Computed properties of La2PTe (R-3m)

This crystal was derived from La2AsTe (R-3m) by replacing As by P.

How was it computed?
Structure relaxed by r2SCAN in a DFT program. Relaxed separately: the hybrid HSE06.

Computing times, on virtual CPUs of a shared AMD EPYC server
Method | k-points | One run
r2SCAN | 9×9×9 | 47 s on 1 CPU
r2SCAN+SOC | 9×9×9 | 68 s on 2 CPUs
HSE06 | 7×7×7 | 37 s on 4 CPUs
One run is the wall time to compute the 4-atom cell from scratch, at fixed geometry with those k-points, plus any analysis of its bands, orbitals and charges, which differs between methods.

The formation energy's elemental references include orthorhombic P. The plasma energy is the unscreened one, from the bands' slopes on the Fermi surface, which was sampled on a fine grid of its own, and not on the k-mesh. It is not the plasmon's energy, which is shifted by transitions between bands. Among metals that have been measured, Drude fits to optical data mostly come within 10% of such values for simple and noble metals. They are up to about 40% lower for transition metals and their compounds, and lower still for strongly correlated ones. The mean over directions is a root mean square. The resistivity is only the part that phonons cause in a perfect, ordered crystal, by the Boltzmann equation with harmonic phonons and no thermal expansion. In tests, half of 74 compounds measured 1.1 to 2 times r2SCAN's value, or 1.2 to 2.1 times PBEsol's, in part from their defects. A quarter measured more, carbides often several times as much, and a few about a third less than was computed. The mean over directions is the inverse of the mean conductivity, and is near a polycrystal's value. HSE06 tends to make a metal's bands too wide and its moments too large, so a GGA is often nearer to measurement.

Where are the atoms?
The crystal is trigonal (R-3m). Its primitive cell in fractional coordinates:
a, b, c = 4.373, 4.373, 7.877 Å; α, β, γ = 106.12°, 106.12°, 60°
P 0 0 0
Te 0.5 0.5 0.5
La 0.2613 0.2613 0.7838
La 0.7387 0.7387 0.2162

What does the calculation predict?
Property | r2SCAN | HSE06
Formation energy (eV/atom) | −1.916 | −1.898
Volume per atom (Å³) | 30.89 | 30.46
Resistivity from phonons at 300 K (mean over directions), in μΩ cm | 31.5 | n/a
Drude plasma energy (mean over directions), in eV | 3.41 | n/a

It has no band gap in r2SCAN, and the states at the Fermi level are mainly La d. It has none in HSE06 either.

What is known of its stability?
At 0 K, r2SCAN finds no imaginary vibration in a supercell of 256 atoms.